Relaxed structures: ZrNi5Zn7

One point defect at a time was put into ZrNi5Zn7: Zn-on-Ni antisite (11-fold site); Zn vacancy (next to 4 Ni, 9 Zn and 1 Zr); Zn vacancy (next to 5 Ni, 8 Zn and 1 Zr). The perfect cell has 26 atoms. Its lattice was held, and the atoms relaxed.

ZrNi5Zn7 (C2), relaxed in r2SCAN:
{"group": "C2", "cell": {"a": 9.673, "b": 8.304, "c": 4.909, "beta": 120.5}, "sites": [["Ni", "2b", 0, 0.1722, 0.5], ["Ni", "4c", 0.2459, 0.1994, 0.4929], ["Ni", "4c", 0.2459, 0.1992, 0.9988], ["Zn", "2a", 0, 0.3207, 0], ["Zn", "2a", 0, 0.6378, 0], ["Zn", "2b", 0, 0.7297, 0.5], ["Zn", "4c", 0.1565, 0.4435, 0.6568], ["Zn", "4c", 0.2089, 0.953, 0.7089], ["Zr", "2a", 0, 0.9945, 0]]}

ZrNi5Zn7 (C2), relaxed in PBEsol:
{"group": "C2", "cell": {"a": 9.638, "b": 8.27, "c": 4.89, "beta": 120.49}, "sites": [["Ni", "2b", 0, 0.1718, 0.5], ["Ni", "4c", 0.2457, 0.1993, 0.4925], ["Ni", "4c", 0.2458, 0.1991, 0.9989], ["Zn", "2a", 0, 0.321, 0], ["Zn", "2a", 0, 0.6383, 0], ["Zn", "2b", 0, 0.7294, 0.5], ["Zn", "4c", 0.1568, 0.4436, 0.657], ["Zn", "4c", 0.2082, 0.9528, 0.7081], ["Zr", "2a", 0, 0.9951, 0]]}

A neutral Zn-on-Ni antisite (11-fold site) in ZrNi5Zn7 (C2), 26-atom cell, relaxed in r2SCAN:
26
Lattice="-2.4546 4.1675 4.1518 2.4546 -4.1675 4.1518 7.3638 4.1675 -4.1518" pbc="T T T"
Zr 7.341 4.134 -4.046
Zn 4.92 4.167 -1.913
Ni 3.692 2.075 -1.664
Ni 6.13 2.051 -1.669
Ni 6.104 6.276 -1.661
Zr 4.912 -0.026 0.082
Zn 2.479 1.749 0.408
Zn 7.361 1.723 0.374
Zn 4.92 2.852 0.452
Zn 4.913 5.451 0.474
Zn 7.298 4.125 1.508
Zn 2.414 4.17 1.513
Zn 2.431 0.031 2.203
Zn 3.697 -2.104 2.447
Ni 1.274 -2.11 2.495
Ni 1.239 2.121 2.499
Ni 3.679 2.138 2.478
Ni 6.154 2.118 2.494
Ni -0.016 4.171 2.739
Ni 4.912 4.171 2.716
Zn 0.007 0.001 3.047
Zn 4.937 0.074 3.056
Zn 2.546 1.252 4.543
Zn -0.036 2.426 4.496
Zn 4.918 2.438 4.54
Zn 2.41 -1.297 4.667

A neutral Zn-on-Ni antisite (11-fold site) in ZrNi5Zn7 (C2), 26-atom cell, relaxed in PBEsol:
26
Lattice="-2.4449 4.1528 4.135 2.4449 -4.1528 4.135 7.3348 4.1528 -4.135" pbc="T T T"
Zr 7.31 4.118 -4.033
Zn 4.901 4.152 -1.902
Ni 6.105 2.043 -1.661
Ni 3.679 2.065 -1.657
Ni 6.08 6.254 -1.653
Zr 4.894 -0.026 0.076
Zn 2.468 1.736 0.407
Zn 7.332 1.71 0.376
Zn 4.899 2.839 0.449
Zn 4.893 5.434 0.47
Zn 7.276 4.112 1.5
Zn 2.41 4.156 1.504
Zn 2.423 0.03 2.198
Zn 3.682 -2.096 2.44
Ni 1.269 -2.105 2.486
Ni 1.235 2.117 2.49
Ni 3.662 2.132 2.471
Ni 6.13 2.112 2.485
Ni -0.016 4.157 2.727
Ni 4.894 4.157 2.708
Zn 0.008 0.001 3.029
Zn 4.917 0.071 3.037
Zn 2.529 1.251 4.526
Zn -0.035 2.426 4.481
Zn 4.897 2.435 4.523
Zn 2.401 -1.296 4.644

A neutral Zn vacancy (next to 4 Ni, 9 Zn and 1 Zr) in ZrNi5Zn7 (C2), 26-atom cell, relaxed in r2SCAN:
25
Lattice="-2.4546 4.1675 4.1518 2.4546 -4.1675 4.1518 7.3638 4.1675 -4.1518" pbc="T T T"
Zn 5.095 4.159 -1.806
Ni 8.606 1.985 -1.654
Ni 6.13 1.98 -1.636
Ni 3.706 2.081 -1.635
Zr 0 0 0.023
Zn 2.436 1.704 0.415
Zn 7.383 1.668 0.409
Zn 4.929 2.834 0.485
Zn 4.927 5.475 0.474
Zn 2.455 4.168 1.411
Zn 2.269 0.008 2.346
Ni 3.651 -2.082 2.5
Ni 3.658 2.087 2.517
Ni 6.168 2.082 2.5
Ni -1.243 2.182 2.498
Ni 1.234 2.187 2.516
Ni 4.919 4.127 2.698
Ni -0.01 4.208 2.698
Zn 4.909 0 2.914
Zr 2.455 4.168 4.112
Zn 2.436 -1.307 4.626
Zn 2.435 1.334 4.637
Zn -0.019 2.499 4.561
Zn 4.927 2.464 4.567
Zn 0 0 5.557

A neutral Zn vacancy (next to 4 Ni, 9 Zn and 1 Zr) in ZrNi5Zn7 (C2), 26-atom cell, relaxed in PBEsol:
25
Lattice="-2.4449 4.1528 4.135 2.4449 -4.1528 4.135 7.3348 4.1528 -4.135" pbc="T T T"
Zn 5.092 4.146 -1.787
Ni 6.105 1.97 -1.622
Ni 8.574 1.97 -1.639
Ni 3.694 2.076 -1.625
Zn 7.355 1.647 0.415
Zn 2.426 1.686 0.419
Zn 4.907 2.82 0.486
Zn 4.906 5.46 0.475
Zn 2.445 4.153 1.4
Zn 2.243 0.007 2.348
Ni 3.636 -2.074 2.494
Ni 3.641 2.077 2.51
Ni 6.144 2.074 2.494
Ni -1.239 2.182 2.496
Ni 1.23 2.183 2.513
Ni 4.896 4.109 2.689
Ni -0.006 4.197 2.689
Zn 4.89 0 2.899
Zr 2.445 4.153 4.089
Zn 2.429 -1.307 4.61
Zn 2.427 1.332 4.621
Zn -0.02 2.506 4.55
Zn 4.909 2.467 4.554
Zn 0 0 5.486
Zr 0 0 8.246

A neutral Zn vacancy (next to 5 Ni, 8 Zn and 1 Zr) in ZrNi5Zn7 (C2), 26-atom cell, relaxed in r2SCAN:
25
Lattice="-2.4546 4.1675 4.1518 2.4546 -4.1675 4.1518 7.3638 4.1675 -4.1518" pbc="T T T"
Zn 4.909 4.179 -1.92
Ni 3.688 2.034 -1.664
Ni 8.608 2.02 -1.674
Ni 6.113 2.052 -1.629
Zr 4.922 -0.023 0.042
Zn 2.403 1.828 0.39
Zn 7.395 1.808 0.39
Zn 4.894 2.869 0.474
Zn 4.877 5.535 0.459
Zn 2.431 4.162 1.493
Zn 2.459 -0.036 2.229
Ni 3.688 -2.161 2.432
Ni -1.213 2.123 2.482
Ni 1.234 2.094 2.514
Ni 3.657 2.099 2.504
Ni 6.157 2.137 2.487
Ni 4.891 4.173 2.736
Ni 0.014 4.153 2.83
Zn 0.019 -0.016 2.994
Zn 4.898 -0.01 3.003
Zr 2.434 -3.998 4.195
Zn -0.016 2.381 4.544
Zn 4.92 2.426 4.543
Zn 2.492 1.181 4.612
Zn 0.04 -0.028 5.645

A neutral Zn vacancy (next to 5 Ni, 8 Zn and 1 Zr) in ZrNi5Zn7 (C2), 26-atom cell, relaxed in PBEsol:
25
Lattice="-2.4449 4.1528 4.135 2.4449 -4.1528 4.135 7.3348 4.1528 -4.135" pbc="T T T"
Zn 4.89 4.164 -1.911
Ni 3.674 2.028 -1.658
Ni 8.577 2.015 -1.662
Ni 6.087 2.041 -1.623
Zr 4.902 -0.029 0.04
Zn 2.394 1.817 0.39
Zn 7.365 1.795 0.389
Zn 4.876 2.855 0.472
Zn 4.864 5.514 0.456
Zn 2.416 4.148 1.485
Zn 2.448 -0.032 2.22
Ni 3.671 -2.148 2.425
Ni -1.206 2.116 2.466
Ni 1.229 2.092 2.503
Ni 3.641 2.097 2.497
Ni 6.135 2.129 2.479
Ni 4.875 4.158 2.729
Ni 0.01 4.141 2.816
Zn 0.017 -0.016 2.983
Zn 4.879 -0.009 2.988
Zr 2.425 -3.983 4.177
Zn -0.018 2.381 4.525
Zn 4.902 2.422 4.526
Zn 2.478 1.163 4.593
Zn 0.042 -0.027 5.62
